Relaxed structures: MnPd3

In MnPd3, every Mn atom was replaced by Mg, Co or Zn. Each began in the structure of MnPd3, and the atoms and the lattice relaxed within its symmetry.

MnPd3 (P63/mmc), spin-polarized, relaxed in r2SCAN:
{"group": "P6_3/mmc", "cell": {"a": 5.541, "c": 4.492}, "sites": [["Mn", "2c", "1/3", "2/3", 0.25], ["Pd", "6h", 0.1674, 0.3348, 0.75]]}

MnPd3 (P63/mmc), spin-polarized, relaxed in PBEsol:
{"group": "P6_3/mmc", "cell": {"a": 5.475, "c": 4.439}, "sites": [["Mn", "2c", "1/3", "2/3", 0.25], ["Pd", "6h", 0.1675, 0.335, 0.75]]}

MnPd3 (P63/mmc), spin-polarized, relaxed in r2SCAN+rVV10:
{"group": "P6_3/mmc", "cell": {"a": 5.514, "c": 4.472}, "sites": [["Mn", "2c", "1/3", "2/3", 0.25], ["Pd", "6h", 0.1673, 0.3347, 0.75]]}

MnPd3 (P63/mmc), spin-polarized, relaxed in HSE06:
{"group": "P6_3/mmc", "cell": {"a": 5.572, "c": 4.523}, "sites": [["Mn", "2c", "1/3", "2/3", 0.25], ["Pd", "6h", 0.1675, 0.335, 0.75]]}

MgPd3 (P63/mmc), relaxed in r2SCAN:
{"group": "P6_3/mmc", "cell": {"a": 5.588, "c": 4.514}, "sites": [["Mg", "2c", "1/3", "2/3", 0.25], ["Pd", "6h", 0.1668, 0.3336, 0.75]]}

MgPd3 (P63/mmc), relaxed in PBEsol:
{"group": "P6_3/mmc", "cell": {"a": 5.549, "c": 4.489}, "sites": [["Mg", "2c", "1/3", "2/3", 0.25], ["Pd", "6h", 0.1662, 0.3324, 0.75]]}

MgPd3 (P63/mmc), relaxed in r2SCAN+rVV10:
{"group": "P6_3/mmc", "cell": {"a": 5.562, "c": 4.496}, "sites": [["Mg", "2c", "1/3", "2/3", 0.25], ["Pd", "6h", 0.1667, 0.3335, 0.75]]}

CoPd3 (P63/mmc), spin-polarized, relaxed in r2SCAN+rVV10:
{"group": "P6_3/mmc", "cell": {"a": 5.394, "c": 4.438}, "sites": [["Co", "2c", "1/3", "2/3", 0.25], ["Pd", "6h", 0.1693, 0.3385, 0.75]]}

ZnPd3 (P63/mmc), relaxed in r2SCAN:
{"group": "P6_3/mmc", "cell": {"a": 5.493, "c": 4.459}, "sites": [["Pd", "6h", 0.1685, 0.3369, 0.75], ["Zn", "2c", "1/3", "2/3", 0.25]]}

ZnPd3 (P63/mmc), relaxed in r2SCAN+rVV10:
{"group": "P6_3/mmc", "cell": {"a": 5.467, "c": 4.441}, "sites": [["Pd", "6h", 0.1684, 0.3368, 0.75], ["Zn", "2c", "1/3", "2/3", 0.25]]}

ZnPd3 (P63/mmc), relaxed in HSE06:
{"group": "P6_3/mmc", "cell": {"a": 5.523, "c": 4.464}, "sites": [["Pd", "6h", 0.1688, 0.3376, 0.75], ["Zn", "2c", "1/3", "2/3", 0.25]]}

ZnPd3 (P63/mmc), held on the lattice of MnPd3, relaxed in r2SCAN:
{"group": "P6_3/mmc", "cell": {"a": 5.542, "c": 4.491}, "sites": [["Pd", "6h", 0.1685, 0.337, 0.75], ["Zn", "2c", "1/3", "2/3", 0.25]]}

ZnPd3 (P63/mmc), held on the lattice of MnPd3, relaxed in PBEsol:
{"group": "P6_3/mmc", "cell": {"a": 5.475, "c": 4.439}, "sites": [["Pd", "6h", 0.168, 0.336, 0.75], ["Zn", "2c", "1/3", "2/3", 0.25]]}

ZnPd3 (P63/mmc), held on the lattice of MnPd3, relaxed in r2SCAN+rVV10:
{"group": "P6_3/mmc", "cell": {"a": 5.514, "c": 4.472}, "sites": [["Pd", "6h", 0.1684, 0.3369, 0.75], ["Zn", "2c", "1/3", "2/3", 0.25]]}
